Ba2CaSi6 (R-3)

This crystal was built from BaSi2 (P-3m1) by replacing 33.3% of the Ba by Ca in an ordered pattern.

The geometry is from r2SCAN (VASP, 520 eV cutoff) under symmetry constraints. Values from PBEsol (VASP) and the machine-learned potential PET-OMAD-S follow a separate relaxation.

Computing times, on virtual CPUs of a shared Intel Xeon server
Method | k-points | One run
r2SCAN (VASP) | 6×6×6 | 4.5 min on 2 CPUs
PBEsol (VASP) | 6×6×6 | 3.9 min on 1 CPU
LAK (VASP) | 6×6×6 | 17 min on 1 CPU
HSE06 (VASP) | 6×6×6 | 16 min on 16 CPUs
PET-OMAD-S | n/a | under 1 s on 1 CPU
One run is the wall time to compute the 9-atom cell from scratch, at fixed geometry with those k-points, plus any analysis of its bands, orbitals and charges, which differs between methods. HSE06 (VASP) takes its exact exchange from every second k-point along each axis.

The thermal expansion is from quasi-harmonic theory to first order, for the perfect crystal. Against 85 measured crystals, PBEsol's mean coefficient was typically 8% off in insulators and 12% in metals, mostly too low, and one time in ten a quarter off or more. The phonons were computed in supercells, with k-meshes of their own and a smearing of 0.3 eV. The heat capacity is that of harmonic phonons and any free electrons at the static lattice, with the work of expansion. Against 97 measured crystals, PBEsol's heat capacity was typically 1.5% off, and one time in ten 5% or more.

Trigonal, R-3 (No. 148, hexagonal axes), with a = 6.918 Å, c = 15.865 Å
Si 18f (0.0053, 0.3250, 0.1422)
Ca 3a (0, 0, 0)
Ba 6c (0, 0, 0.3317)

At 0 K, PBEsol finds no imaginary vibration at the zone centre. Its r2SCAN energy of mixing from BaSi2 and CaSi2 in the P-3m1 structure is +16 meV/atom.

Property | Method and value
Formation energy (eV/atom) | r2SCAN gives −0.400, PBEsol gives −0.411, PET-OMAD-S gives −0.401
Volume per atom (Å³) | r2SCAN gives 24.35, PBEsol gives 23.49, PET-OMAD-S gives 23.46
Mean linear thermal expansion coefficient at 300 K (10⁻⁶/K) | PBEsol gives 10.4
Heat capacity at constant pressure at 300 K (J/(K·mol of atoms)) | PBEsol gives 23.0

It has no band gap in r2SCAN. It has none in HSE06 either.